Computed properties of Mn2ZnHgSb4 (P-3m1)

Mn2ZnHgSb4 was built from FeZnSb2 (P-3m1) by making a 2 + 2 superlattice of Zn and Hg (0001) planes (on the ordered crystal's own axes), then replacing Fe by Mn.

We optimised the atoms and lattice with plane-wave PBEsol, keeping the symmetry. We then ran r2SCAN on the result. For comparison we relaxed it with the machine-learned potential MACE-MPA-0.

Computing times, on virtual CPUs of a shared Intel Xeon (Granite Rapids) server
Method | k-points | One run
PBEsol | 9×9×2 | 1.9 min on 6 CPUs
r2SCAN | 9×9×2 | 3.2 min on 4 CPUs
MACE-MPA-0 | n/a | under 1 s on 1 CPU
One run is the wall time to compute the 16-atom cell from scratch, at fixed geometry with those k-points, plus any analysis of its bands, orbitals and charges, which differs between methods.

The density of states is a broadened average over interpolated bands, and can be 20% or more from the value at the Fermi level itself. The formation energy's elemental references include antiferromagnetic fcc Mn. Bulk Mn2ZnHgSb4 was computed with parallel spins. At its relaxed geometry under PBEsol, the lower of two antiparallel starts ends about 30 meV per magnetic atom lower, so the moment, gap and stability given are not the ground state's.

Trigonal, P-3m1 (No. 164), with a = 4.282 Å, c = 21.544 Å
Mn 1a (0, 0, 0), 2c (0, 0, 0.2599), 1b (0, 0, 1/2)
Hg 2c (0, 0, 0.1306)
Zn 2c (0, 0, 0.3803)
Sb 2d (2/3, 1/3, 0.0491), 2d (1/3, 2/3, 0.2124), 2d (1/3, 2/3, 0.4491), 2d (2/3, 1/3, 0.3120)

Formation energy (eV/atom): PBEsol gives 0.057, MACE-MPA-0 gives 0.038
Spin moment per atom (μB): PBEsol gives 0.63, r2SCAN gives 0.76
Volume per atom (Å³): PBEsol gives 21.38, MACE-MPA-0 gives 23.43
Bulk modulus (GPa): MACE-MPA-0 gives 41
Density of states within 0.4 eV of E_F (states/eV per atom): PBEsol gives 0.60, r2SCAN gives 0.46

It has no band gap in PBEsol, and the states at the Fermi level are mainly Mn d.

At 0 K, MACE-MPA-0 finds no imaginary vibration in a supercell of 64 atoms. In PBEsol it is unstable against its elements.